Relaxed structures: ScTlMo2O8

A uniaxial stress strained ScTlMo2O8 along [0001]. Positive strain is tensile. Indices refer to the conventional cell of the ordered crystal (P-3m1). The atoms and the rest of the lattice relaxed, so that the only stress is the imposed one.

ScTlMo2O8 (P-3m1), relaxed in PBEsol (VASP):
{"group": "P-3m1", "cell": {"a": 5.809, "c": 7.346}, "sites": [["Mo", "2d", "1/3", "2/3", 0.7523], ["O", "2d", "1/3", "2/3", 0.5174], ["O", "6i", 0.1654, 0.3308, 0.8297], ["Sc", "1a", 0, 0, 0], ["Tl", "1b", 0, 0, 0.5]]}

ScTlMo2O8 (P-3m1), -2.4% uniaxial strain along [0001], relaxed in PBEsol (VASP):
{"group": "P-3m1", "cell": {"a": 5.832, "c": 7.17}, "sites": [["Mo", "2d", "1/3", "2/3", 0.749], ["O", "2d", "1/3", "2/3", 0.5085], ["O", "6i", 0.1659, 0.3317, 0.8278], ["Sc", "1a", 0, 0, 0], ["Tl", "1b", 0, 0, 0.5]]}

ScTlMo2O8 (P-3m1), -1.2% uniaxial strain along [0001], relaxed in PBEsol (VASP):
{"group": "P-3m1", "cell": {"a": 5.821, "c": 7.258}, "sites": [["Mo", "2d", "1/3", "2/3", 0.7507], ["O", "2d", "1/3", "2/3", 0.513], ["O", "6i", 0.1656, 0.3313, 0.8287], ["Sc", "1a", 0, 0, 0], ["Tl", "1b", 0, 0, 0.5]]}

ScTlMo2O8 (P-3m1), +1.2% uniaxial strain along [0001], relaxed in PBEsol (VASP):
{"group": "P-3m1", "cell": {"a": 5.799, "c": 7.435}, "sites": [["Mo", "2d", "1/3", "2/3", 0.7541], ["O", "2d", "1/3", "2/3", 0.5219], ["O", "6i", 0.1652, 0.3304, 0.8307], ["Sc", "1a", 0, 0, 0], ["Tl", "1b", 0, 0, 0.5]]}

ScTlMo2O8 (P-3m1), +2.4% uniaxial strain along [0001], relaxed in PBEsol (VASP):
{"group": "P-3m1", "cell": {"a": 5.79, "c": 7.523}, "sites": [["Mo", "2d", "1/3", "2/3", 0.7559], ["O", "2d", "1/3", "2/3", 0.5263], ["O", "6i", 0.165, 0.33, 0.8318], ["Sc", "1a", 0, 0, 0], ["Tl", "1b", 0, 0, 0.5]]}

ScTlMo2O8 (P-3m1), +2.4% uniaxial strain along [0001], other dimensions held, relaxed in PBEsol (VASP):
{"group": "P-3m1", "cell": {"a": 5.809, "c": 7.523}, "sites": [["Mo", "2d", "1/3", "2/3", 0.7573], ["O", "2d", "1/3", "2/3", 0.5278], ["O", "6i", 0.1653, 0.3306, 0.8327], ["Sc", "1a", 0, 0, 0], ["Tl", "1b", 0, 0, 0.5]]}
